NaGe5 (P-421m)

NaGe5 was derived from NaSn5 (P-421m) by replacing Sn by Ge.

The geometry is from r2SCAN (VASP, 500 eV cutoff) under symmetry constraints. Values from the machine-learned potential PET-OMat-S follow a separate relaxation.

Computing times, on virtual CPUs of a shared Intel Xeon server
Method | k-points | One run
r2SCAN (VASP) | 5×5×3 | 3.2 min on 2 CPUs
PET-OMat-S | n/a | under 1 s on 1 CPU
One run is the wall time to compute the 12-atom cell from scratch, at fixed geometry with those k-points, plus any analysis of its bands, orbitals and charges, which differs between methods.

The density of states is a broadened average over interpolated bands, and can be 20% or more from the value at the Fermi level itself.

Property | Method and value
Formation energy (eV/atom) | r2SCAN gives 0.042, PET-OMat-S gives 0.029
Volume per atom (Å³) | r2SCAN gives 20.64, PET-OMat-S gives 21.66
Bulk modulus (GPa) | PET-OMat-S gives 46
Density of states within 0.4 eV of E_F (states/eV per atom) | r2SCAN gives 0.17

It has no band gap in r2SCAN, and the states at the Fermi level are mainly Ge p.

At 0 K, PET-OMat-S finds no imaginary vibration in a supercell of 48 atoms. In r2SCAN it is unstable against its elements.

{"space_group": "P-421m (No. 113)", "abc_angstrom": [5.618, 5.618, 7.848], "angles": [90, 90, 90], "sites": [["Na", "2c", 0.5, 0, 0.2081], ["Ge", "4e", 0.1535, 0.3465, 0.1762], ["Ge", "4e", 0.2362, 0.2638, 0.4877], ["Ge", "2a", 0, 0, 0]]}